Computed properties of Sc4Y3Te (Cmmm)

Sc4Y3Te was built from Sc4Bi3Te (Cmmm) by replacing Bi by Y.

The geometry is from PBEsol (GPAW, 550 eV cutoff) under symmetry constraints. Single-point runs followed with TM (VASP). Values from the machine-learned potential PET-OMat-S and r2SCAN (VASP) follow a separate relaxation.

Computing times, on virtual CPUs of a shared Intel Xeon server
Method | k-points | One run
PBEsol (GPAW) | 5×5×9 | 4.7 min on 6 CPUs
r2SCAN (VASP) | 5×5×9 | not given
TM (VASP) | 5×5×9 | not given
PET-OMat-S | n/a | under 1 s on 1 CPU
One run is the wall time to compute the 8-atom cell from scratch, at fixed geometry with those k-points, plus any analysis of its bands, orbitals and charges, which differs between methods.

The cell's proportions changed by 56% as it relaxed. A machine-learned potential finds that this structure, once disturbed, distorts and gains at least 298 meV per atom. TM is Tao and Mo's meta-GGA, which comes from an expansion of the density matrix. The density of states is a broadened average over interpolated bands, and can be 20% or more from the value at the Fermi level itself.

{"space_group": "Cmmm (No. 65)", "abc_angstrom": [10.716, 12.264, 3.428], "angles": [90, 90, 90], "sites": [["Sc", "4g", 0.21, 0, 0], ["Sc", "4j", 0, 0.2238, 0.5], ["Te", "2d", 0, 0, 0.5], ["Y", "2c", 0, 0.5, 0.5], ["Y", "4e", 0.25, 0.25, 0]]}

At 0 K, PET-OMat-S finds it unstable, with imaginary vibration at the zone centre (down to 80i cm⁻¹). In PBEsol it is unstable against its elements.

Property | PBEsol | PET-OMat-S | r2SCAN | TM
Formation energy (eV/atom) | 0.117 | 0.119 | 0.103 | n/a
Volume per atom (Å³) | 28.15 | 29.68 | 29.83 | n/a
Density of states at E_F (states/eV per atom) | 1.70 | n/a | 1.39 | 1.56

It has no band gap in PBEsol, and the states at the Fermi level are mainly Sc d and Y d.